Relaxed structures: AlB5P4As2

One point defect at a time was put into AlB5P4As2: B vacancy (site 3 of 5); As vacancy (3-fold site). The perfect cell has 36 atoms. Its lattice was held, and the atoms relaxed.

AlB5P4As2 (P3m1), relaxed in r2SCAN (VASP):
{"group": "P3m1", "cell": {"a": 3.342, "c": 16.932}, "sites": [["Al", "1c", "2/3", "1/3", 0.9971], ["As", "1c", "2/3", "1/3", 0.1426], ["As", "1c", "2/3", "1/3", 0.4637], ["B", "1b", "1/3", "2/3", 0.1857], ["B", "1b", "1/3", "2/3", 0.5064], ["B", "1b", "1/3", "2/3", 0.8162], ["B", "1c", "2/3", "1/3", 0.3399], ["B", "1c", "2/3", "1/3", 0.6612], ["P", "1b", "1/3", "2/3", 0.3026], ["P", "1b", "1/3", "2/3", 0.6229], ["P", "1b", "1/3", "2/3", 0.9329], ["P", "1c", "2/3", "1/3", 0.7787]]}

AlB5P4As2 (P3m1), relaxed in PBEsol (VASP):
{"group": "P3m1", "cell": {"a": 3.327, "c": 16.916}, "sites": [["Al", "1b", "1/3", "2/3", 0.9978], ["As", "1b", "1/3", "2/3", 0.1435], ["As", "1b", "1/3", "2/3", 0.4638], ["B", "1b", "1/3", "2/3", 0.3402], ["B", "1b", "1/3", "2/3", 0.6608], ["B", "1c", "2/3", "1/3", 0.1866], ["B", "1c", "2/3", "1/3", 0.5065], ["B", "1c", "2/3", "1/3", 0.8152], ["P", "1b", "1/3", "2/3", 0.7781], ["P", "1c", "2/3", "1/3", 0.3032], ["P", "1c", "2/3", "1/3", 0.6229], ["P", "1c", "2/3", "1/3", 0.9314]]}

A neutral B vacancy (site 3 of 5) in AlB5P4As2 (P3m1), 36-atom cell, relaxed in r2SCAN (VASP):
{"group": "P31m", "cell": {"a": 5.788, "c": 16.932}, "sites": [["Al", "1a", 0, 0, 0.0014], ["Al", "2b", "1/3", "2/3", 0.9984], ["As", "1a", 0, 0, 0.1478], ["As", "1a", 0, 0, 0.4569], ["As", "2b", "1/3", "2/3", 0.1434], ["As", "2b", "1/3", "2/3", 0.4638], ["B", "1a", 0, 0, 0.6606], ["B", "2b", "1/3", "2/3", 0.3412], ["B", "2b", "1/3", "2/3", 0.6601], ["B", "3c", 0, 0.3302, 0.5049], ["B", "3c", 0, 0.3328, 0.8157], ["B", "3c", 0, 0.3388, 0.1885], ["P", "1a", 0, 0, 0.7778], ["P", "2b", "1/3", "2/3", 0.7778], ["P", "3c", 0, 0.3312, 0.9324], ["P", "3c", 0, 0.3319, 0.6217], ["P", "3c", 0, 0.3663, 0.3021]]}

A neutral B vacancy (site 3 of 5) in AlB5P4As2 (P3m1), 36-atom cell, relaxed in PBEsol (VASP):
{"group": "P31m", "cell": {"a": 5.763, "c": 16.916}, "sites": [["Al", "1a", 0, 0, 0.0017], ["Al", "2b", "1/3", "2/3", 0.0001], ["As", "1a", 0, 0, 0.1479], ["As", "1a", 0, 0, 0.455], ["As", "2b", "1/3", "2/3", 0.146], ["As", "2b", "1/3", "2/3", 0.4635], ["B", "1a", 0, 0, 0.6599], ["B", "2b", "1/3", "2/3", 0.3411], ["B", "2b", "1/3", "2/3", 0.6592], ["B", "3c", 0, 0.3297, 0.5048], ["B", "3c", 0, 0.3332, 0.8144], ["B", "3c", 0, 0.3367, 0.1901], ["P", "1a", 0, 0, 0.7769], ["P", "2b", "1/3", "2/3", 0.7766], ["P", "3c", 0, 0.3316, 0.6212], ["P", "3c", 0, 0.3321, 0.9305], ["P", "3c", 0, 0.3528, 0.3041]]}

A neutral As vacancy (3-fold site) in AlB5P4As2 (P3m1), 36-atom cell, relaxed in r2SCAN (VASP):
{"group": "P31m", "cell": {"a": 5.788, "c": 16.932}, "sites": [["Al", "1a", 0, 0, 0.1546], ["Al", "2b", "1/3", "2/3", 0.9882], ["As", "1a", 0, 0, 0.4584], ["As", "2b", "1/3", "2/3", 0.1346], ["As", "2b", "1/3", "2/3", 0.4587], ["B", "1a", 0, 0, 0.3337], ["B", "1a", 0, 0, 0.6559], ["B", "2b", "1/3", "2/3", 0.3348], ["B", "2b", "1/3", "2/3", 0.6588], ["B", "3c", 0, 0.3276, 0.8151], ["B", "3c", 0, 0.334, 0.502], ["B", "3c", 0, 0.35, 0.1795], ["P", "1a", 0, 0, 0.772], ["P", "2b", "1/3", "2/3", 0.7777], ["P", "3c", 0, 0.2742, 0.9309], ["P", "3c", 0, 0.3341, 0.619], ["P", "3c", 0, 0.3371, 0.2955]]}

A neutral As vacancy (3-fold site) in AlB5P4As2 (P3m1), 36-atom cell, relaxed in PBEsol (VASP):
{"group": "P31m", "cell": {"a": 5.763, "c": 16.916}, "sites": [["Al", "1a", 0, 0, 0.154], ["Al", "2b", "1/3", "2/3", 0.9877], ["As", "1a", 0, 0, 0.4586], ["As", "2b", "1/3", "2/3", 0.1347], ["As", "2b", "1/3", "2/3", 0.4588], ["B", "1a", 0, 0, 0.3338], ["B", "1a", 0, 0, 0.6555], ["B", "2b", "1/3", "2/3", 0.335], ["B", "2b", "1/3", "2/3", 0.6588], ["B", "3c", 0, 0.3276, 0.8146], ["B", "3c", 0, 0.334, 0.5023], ["B", "3c", 0, 0.3507, 0.1802], ["P", "1a", 0, 0, 0.7716], ["P", "2b", "1/3", "2/3", 0.7778], ["P", "3c", 0, 0.268, 0.9303], ["P", "3c", 0, 0.3343, 0.6192], ["P", "3c", 0, 0.3366, 0.2959]]}
